Relaxed structures: Ga7P3As3Sb

A uniaxial stress strained Ga7P3As3Sb along [0001]. Positive strain is tensile. Indices refer to the conventional cell of the ordered crystal (R3m). The atoms and the rest of the lattice relaxed, so that the only stress is the imposed one.

Ga7P3As3Sb (R3m), relaxed in r2SCANh:
{"group": "R3m", "cell": {"a": 3.979, "c": 68.388}, "sites": [["As", "3a", 0, 0, 0.1054], ["As", "3a", 0, 0, 0.2523], ["As", "3a", 0, 0, 0.9668], ["Ga", "3a", 0, 0, 0.0026], ["Ga", "3a", 0, 0, 0.1412], ["Ga", "3a", 0, 0, 0.2881], ["Ga", "3a", 0, 0, 0.4266], ["Ga", "3a", 0, 0, 0.5735], ["Ga", "3a", 0, 0, 0.7146], ["Ga", "3a", 0, 0, 0.8529], ["P", "3a", 0, 0, 0.3921], ["P", "3a", 0, 0, 0.6801], ["P", "3a", 0, 0, 0.8186], ["Sb", "3a", 0, 0, 0.5351]]}

Ga7P3As3Sb (R3m), -1.2% uniaxial strain along [0001], relaxed in r2SCAN:
{"group": "R3m", "cell": {"a": 3.997, "c": 67.665}, "sites": [["As", "3a", 0, 0, 0.1053], ["As", "3a", 0, 0, 0.2522], ["As", "3a", 0, 0, 0.9667], ["Ga", "3a", 0, 0, 0.0028], ["Ga", "3a", 0, 0, 0.1413], ["Ga", "3a", 0, 0, 0.2882], ["Ga", "3a", 0, 0, 0.4267], ["Ga", "3a", 0, 0, 0.5736], ["Ga", "3a", 0, 0, 0.7147], ["Ga", "3a", 0, 0, 0.853], ["P", "3a", 0, 0, 0.392], ["P", "3a", 0, 0, 0.68], ["P", "3a", 0, 0, 0.8185], ["Sb", "3a", 0, 0, 0.535]]}

Ga7P3As3Sb (R3m), -1.2% uniaxial strain along [0001], relaxed in PBEsol:
{"group": "R3m", "cell": {"a": 3.99, "c": 67.535}, "sites": [["As", "3a", 0, 0, 0.1051], ["As", "3a", 0, 0, 0.2524], ["As", "3a", 0, 0, 0.9669], ["Ga", "3a", 0, 0, 0.003], ["Ga", "3a", 0, 0, 0.1411], ["Ga", "3a", 0, 0, 0.2885], ["Ga", "3a", 0, 0, 0.4265], ["Ga", "3a", 0, 0, 0.5738], ["Ga", "3a", 0, 0, 0.7148], ["Ga", "3a", 0, 0, 0.8527], ["P", "3a", 0, 0, 0.3918], ["P", "3a", 0, 0, 0.68], ["P", "3a", 0, 0, 0.8183], ["Sb", "3a", 0, 0, 0.5351]]}

Ga7P3As3Sb (R3m), -1.2% uniaxial strain along [0001], relaxed in r2SCANh:
{"group": "R3m", "cell": {"a": 3.988, "c": 67.568}, "sites": [["As", "3a", 0, 0, 0.1053], ["As", "3a", 0, 0, 0.2522], ["As", "3a", 0, 0, 0.9667], ["Ga", "3a", 0, 0, 0.0027], ["Ga", "3a", 0, 0, 0.1413], ["Ga", "3a", 0, 0, 0.2882], ["Ga", "3a", 0, 0, 0.4267], ["Ga", "3a", 0, 0, 0.5736], ["Ga", "3a", 0, 0, 0.7147], ["Ga", "3a", 0, 0, 0.853], ["P", "3a", 0, 0, 0.392], ["P", "3a", 0, 0, 0.6799], ["P", "3a", 0, 0, 0.8185], ["Sb", "3a", 0, 0, 0.535]]}

Ga7P3As3Sb (R3m), +1.2% uniaxial strain along [0001], relaxed in r2SCAN:
{"group": "R3m", "cell": {"a": 3.98, "c": 69.308}, "sites": [["As", "3a", 0, 0, 0.0331], ["As", "3a", 0, 0, 0.7476], ["As", "3a", 0, 0, 0.8946], ["Ga", "3a", 0, 0, 0.1472], ["Ga", "3a", 0, 0, 0.2854], ["Ga", "3a", 0, 0, 0.4265], ["Ga", "3a", 0, 0, 0.5735], ["Ga", "3a", 0, 0, 0.712], ["Ga", "3a", 0, 0, 0.8589], ["Ga", "3a", 0, 0, 0.9974], ["P", "3a", 0, 0, 0.1813], ["P", "3a", 0, 0, 0.3198], ["P", "3a", 0, 0, 0.6078], ["Sb", "3a", 0, 0, 0.4649]]}

Ga7P3As3Sb (R3m), +1.2% uniaxial strain along [0001], relaxed in PBEsol:
{"group": "R3m", "cell": {"a": 3.971, "c": 69.176}, "sites": [["As", "3a", 0, 0, 0.1053], ["As", "3a", 0, 0, 0.2525], ["As", "3a", 0, 0, 0.9671], ["Ga", "3a", 0, 0, 0.0028], ["Ga", "3a", 0, 0, 0.141], ["Ga", "3a", 0, 0, 0.2882], ["Ga", "3a", 0, 0, 0.4264], ["Ga", "3a", 0, 0, 0.5736], ["Ga", "3a", 0, 0, 0.7146], ["Ga", "3a", 0, 0, 0.8525], ["P", "3a", 0, 0, 0.3921], ["P", "3a", 0, 0, 0.6802], ["P", "3a", 0, 0, 0.8185], ["Sb", "3a", 0, 0, 0.5352]]}

Ga7P3As3Sb (R3m), +1.2% uniaxial strain along [0001], relaxed in r2SCANh:
{"group": "R3m", "cell": {"a": 3.971, "c": 69.209}, "sites": [["As", "3a", 0, 0, 0.0331], ["As", "3a", 0, 0, 0.7476], ["As", "3a", 0, 0, 0.8945], ["Ga", "3a", 0, 0, 0.1472], ["Ga", "3a", 0, 0, 0.2854], ["Ga", "3a", 0, 0, 0.4266], ["Ga", "3a", 0, 0, 0.5735], ["Ga", "3a", 0, 0, 0.712], ["Ga", "3a", 0, 0, 0.8589], ["Ga", "3a", 0, 0, 0.9974], ["P", "3a", 0, 0, 0.1813], ["P", "3a", 0, 0, 0.3198], ["P", "3a", 0, 0, 0.6078], ["Sb", "3a", 0, 0, 0.4649]]}

Ga7P3As3Sb (R3m), +2.4% uniaxial strain along [0001], relaxed in r2SCAN:
{"group": "R3m", "cell": {"a": 3.973, "c": 70.13}, "sites": [["As", "3a", 0, 0, 0.1055], ["As", "3a", 0, 0, 0.2525], ["As", "3a", 0, 0, 0.967], ["Ga", "3a", 0, 0, 0.0026], ["Ga", "3a", 0, 0, 0.141], ["Ga", "3a", 0, 0, 0.288], ["Ga", "3a", 0, 0, 0.4264], ["Ga", "3a", 0, 0, 0.5734], ["Ga", "3a", 0, 0, 0.7145], ["Ga", "3a", 0, 0, 0.8527], ["P", "3a", 0, 0, 0.3923], ["P", "3a", 0, 0, 0.6803], ["P", "3a", 0, 0, 0.8187], ["Sb", "3a", 0, 0, 0.5351]]}

Ga7P3As3Sb (R3m), +2.4% uniaxial strain along [0001], relaxed in PBEsol:
{"group": "R3m", "cell": {"a": 3.962, "c": 69.996}, "sites": [["As", "3a", 0, 0, 0.0329], ["As", "3a", 0, 0, 0.7474], ["As", "3a", 0, 0, 0.8946], ["Ga", "3a", 0, 0, 0.1476], ["Ga", "3a", 0, 0, 0.2855], ["Ga", "3a", 0, 0, 0.4265], ["Ga", "3a", 0, 0, 0.5737], ["Ga", "3a", 0, 0, 0.7119], ["Ga", "3a", 0, 0, 0.8591], ["Ga", "3a", 0, 0, 0.9973], ["P", "3a", 0, 0, 0.1814], ["P", "3a", 0, 0, 0.3197], ["P", "3a", 0, 0, 0.6078], ["Sb", "3a", 0, 0, 0.4647]]}

Ga7P3As3Sb (R3m), +2.4% uniaxial strain along [0001], relaxed in r2SCANh:
{"group": "R3m", "cell": {"a": 3.964, "c": 70.03}, "sites": [["As", "3a", 0, 0, 0.033], ["As", "3a", 0, 0, 0.7476], ["As", "3a", 0, 0, 0.8945], ["Ga", "3a", 0, 0, 0.1473], ["Ga", "3a", 0, 0, 0.2855], ["Ga", "3a", 0, 0, 0.4266], ["Ga", "3a", 0, 0, 0.5735], ["Ga", "3a", 0, 0, 0.7121], ["Ga", "3a", 0, 0, 0.8589], ["Ga", "3a", 0, 0, 0.9975], ["P", "3a", 0, 0, 0.1812], ["P", "3a", 0, 0, 0.3198], ["P", "3a", 0, 0, 0.6077], ["Sb", "3a", 0, 0, 0.4648]]}

Ga7P3As3Sb (R3m), +2.4% uniaxial strain along [0001], other dimensions held, relaxed in r2SCAN:
{"group": "R3m", "cell": {"a": 3.988, "c": 70.13}, "sites": [["As", "3a", 0, 0, 0.1055], ["As", "3a", 0, 0, 0.2524], ["As", "3a", 0, 0, 0.967], ["Ga", "3a", 0, 0, 0.0026], ["Ga", "3a", 0, 0, 0.1411], ["Ga", "3a", 0, 0, 0.288], ["Ga", "3a", 0, 0, 0.4265], ["Ga", "3a", 0, 0, 0.5734], ["Ga", "3a", 0, 0, 0.7145], ["Ga", "3a", 0, 0, 0.8527], ["P", "3a", 0, 0, 0.3923], ["P", "3a", 0, 0, 0.6803], ["P", "3a", 0, 0, 0.8187], ["Sb", "3a", 0, 0, 0.5351]]}

Ga7P3As3Sb (R3m), +2.4% uniaxial strain along [0001], other dimensions held, relaxed in PBEsol:
{"group": "R3m", "cell": {"a": 3.98, "c": 69.996}, "sites": [["As", "3a", 0, 0, 0.1054], ["As", "3a", 0, 0, 0.2525], ["As", "3a", 0, 0, 0.9671], ["Ga", "3a", 0, 0, 0.0028], ["Ga", "3a", 0, 0, 0.1409], ["Ga", "3a", 0, 0, 0.2881], ["Ga", "3a", 0, 0, 0.4263], ["Ga", "3a", 0, 0, 0.5735], ["Ga", "3a", 0, 0, 0.7146], ["Ga", "3a", 0, 0, 0.8525], ["P", "3a", 0, 0, 0.3922], ["P", "3a", 0, 0, 0.6803], ["P", "3a", 0, 0, 0.8186], ["Sb", "3a", 0, 0, 0.5352]]}

Ga7P3As3Sb (R3m), +2.4% uniaxial strain along [0001], other dimensions held, relaxed in r2SCANh:
{"group": "R3m", "cell": {"a": 3.979, "c": 70.03}, "sites": [["As", "3a", 0, 0, 0.0331], ["As", "3a", 0, 0, 0.7476], ["As", "3a", 0, 0, 0.8945], ["Ga", "3a", 0, 0, 0.1472], ["Ga", "3a", 0, 0, 0.2855], ["Ga", "3a", 0, 0, 0.4266], ["Ga", "3a", 0, 0, 0.5735], ["Ga", "3a", 0, 0, 0.712], ["Ga", "3a", 0, 0, 0.8589], ["Ga", "3a", 0, 0, 0.9975], ["P", "3a", 0, 0, 0.1812], ["P", "3a", 0, 0, 0.3198], ["P", "3a", 0, 0, 0.6077], ["Sb", "3a", 0, 0, 0.4649]]}
